Crystal record: CdGeCl6 (R3)

The starting structure is that of FeCl3 (R-3), with Fe replaced by equal parts of Cd and Ge in one ordered arrangement.

The geometry is from PBE+D3(BJ) (VASP, 500 eV cutoff) under symmetry constraints. Single-point runs followed with the hybrid HSE06@PBE (GPAW) and r2SCAN+rVV10 (VASP). Values from the machine-learned potential SevenNet-l3i5+D3(BJ) follow a separate relaxation.

Computing times, on virtual CPUs of a shared server
Method | k-points | One run
PBE+D3(BJ) (VASP) | 5×5×5 | not given
r2SCAN+rVV10 (VASP) | 5×5×5 | not given
HSE06@PBE (GPAW) | 3×3×3 | 80 s on 2 CPUs
SevenNet-l3i5+D3(BJ) | n/a | under 1 s on 1 CPU
One run is the wall time to compute the 8-atom cell from scratch, at fixed geometry with those k-points, plus any analysis of its bands, orbitals and charges, which differs between methods.

{"space_group": "R3 (No. 146, hexagonal axes)", "abc_angstrom": [6.365, 6.365, 17.299], "angles": [90, 90, 120], "sites": [["Cl", "9b", 0.034, 0.6597, 0.0797], ["Cl", "9b", 0.2996, 0.0075, 0.2544], ["Ge", "3a", 0, 0, 0.3342], ["Cd", "3a", 0, 0, 0.6633]]}

Cd has 6 Cl at 2.63 to 2.64 Å; Ge has 6 Cl at 2.33 Å.

Property | Method and value
Band gap (eV) | PBE+D3(BJ) gives 2.45, HSE06@PBE gives 3.70, r2SCAN+rVV10 gives 2.85
Formation energy (eV/atom) | PBE+D3(BJ) gives −0.988, SevenNet-l3i5+D3(BJ) gives −1.021
Volume per atom (Å³) | PBE+D3(BJ) gives 25.29, SevenNet-l3i5+D3(BJ) gives 25.11
Mean static permittivity | PBE+D3(BJ) gives 6.7
Bulk modulus (GPa) | PBE+D3(BJ) gives 15, SevenNet-l3i5+D3(BJ) gives 14
Harmonic-mean electron mass (m_e) | PBE+D3(BJ) gives 1.023
Mean electronic permittivity | PBE+D3(BJ) gives 3.45

In PBE+D3(BJ) the gap is indirect; the valence edge is mainly Cl p; the conduction edge is mainly Cl p and Ge s.

At 0 K, PBE+D3(BJ) finds no imaginary vibration at the zone centre.